Relaxed structures: WMoO6

Biaxial strain was applied to WMoO6 in the (001) plane. Positive strain is tensile. The atoms and the rest of the lattice relaxed, so that the only stress is the imposed one.

WMoO6 (P4/n), relaxed in TPSS (VASP):
{"group": "P4/n", "origin": 2, "cell": {"a": 5.309, "c": 8.015}, "sites": [["Mo", "2c", 0.25, 0.25, 0.7138], ["O", "2c", 0.25, 0.25, 0.4966], ["O", "2c", 0.25, 0.25, 0.9963], ["O", "8g", 0.0305, 0.9683, 0.2516], ["W", "2c", 0.25, 0.25, 0.2154]]}

WMoO6 (P4/n), +0.5% biaxial strain in the (001) plane, relaxed in PBE (VASP):
{"group": "P4/n", "origin": 2, "cell": {"a": 5.305, "c": 8.137}, "sites": [["Mo", "2c", 0.25, 0.25, 0.7117], ["O", "2c", 0.25, 0.25, 0.4996], ["O", "2c", 0.25, 0.25, 0.9984], ["O", "8g", 0.0271, 0.9719, 0.2517], ["W", "2c", 0.25, 0.25, 0.2134]]}

WMoO6 (P4/n), +0.5% biaxial strain in the (001) plane, relaxed in TPSS (VASP):
{"group": "P4/n", "origin": 2, "cell": {"a": 5.33, "c": 8.01}, "sites": [["Mo", "2c", 0.25, 0.25, 0.7144], ["O", "2c", 0.25, 0.25, 0.497], ["O", "2c", 0.25, 0.25, 0.9965], ["O", "8g", 0.0232, 0.9756, 0.2516], ["W", "2c", 0.25, 0.25, 0.2159]]}

WMoO6 (P4/n), +1% biaxial strain in the (001) plane, relaxed in PBE (VASP):
{"group": "P4/n", "origin": 2, "cell": {"a": 5.331, "c": 8.126}, "sites": [["Mo", "2c", 0.25, 0.25, 0.7123], ["O", "2c", 0.25, 0.25, 0.4999], ["O", "2c", 0.25, 0.25, 0.9987], ["O", "8g", 0.0159, 0.9831, 0.2518], ["W", "2c", 0.25, 0.25, 0.214]]}

WMoO6 (P4/n), +1.5% biaxial strain in the (001) plane, relaxed in PBE (VASP):
{"group": "P4/nmm", "origin": 2, "cell": {"a": 5.358, "c": 8.095}, "sites": [["Mo", "2c", 0.25, 0.25, 0.7136], ["O", "2c", 0.25, 0.25, 0.5001], ["O", "2c", 0.25, 0.25, 0.9989], ["O", "8j", 0.0005, 0.0005, 0.7482], ["W", "2c", 0.25, 0.25, 0.2153]]}

WMoO6 (P4/n), +1.5% biaxial strain in the (001) plane, relaxed in TPSS (VASP):
{"group": "P4/nmm", "origin": 2, "cell": {"a": 5.383, "c": 7.968}, "sites": [["Mo", "2c", 0.25, 0.25, 0.7167], ["O", "2c", 0.25, 0.25, 0.4978], ["O", "2c", 0.25, 0.25, 0.9973], ["O", "8j", 0.0005, 0.0005, 0.7484], ["W", "2c", 0.25, 0.25, 0.2182]]}

WMoO6 (P4/n), +1.5% biaxial strain in the (001) plane, other dimensions held, relaxed in PBE (VASP):
{"group": "P4/n", "origin": 2, "cell": {"a": 5.358, "c": 8.156}, "sites": [["Mo", "2c", 0.25, 0.25, 0.7129], ["O", "2c", 0.25, 0.25, 0.0001], ["O", "2c", 0.25, 0.25, 0.5013], ["O", "8g", 0, 0.501, 0.2518], ["W", "2c", 0.25, 0.25, 0.2146]]}

WMoO6 (P4/n), +1.5% biaxial strain in the (001) plane, other dimensions held, relaxed in TPSS (VASP):
{"group": "P4/nmm", "origin": 2, "cell": {"a": 5.383, "c": 8.008}, "sites": [["Mo", "2c", 0.25, 0.25, 0.7161], ["O", "2c", 0.25, 0.25, 0.4985], ["O", "2c", 0.25, 0.25, 0.9982], ["O", "8j", 0.0005, 0.0005, 0.7483], ["W", "2c", 0.25, 0.25, 0.2178]]}
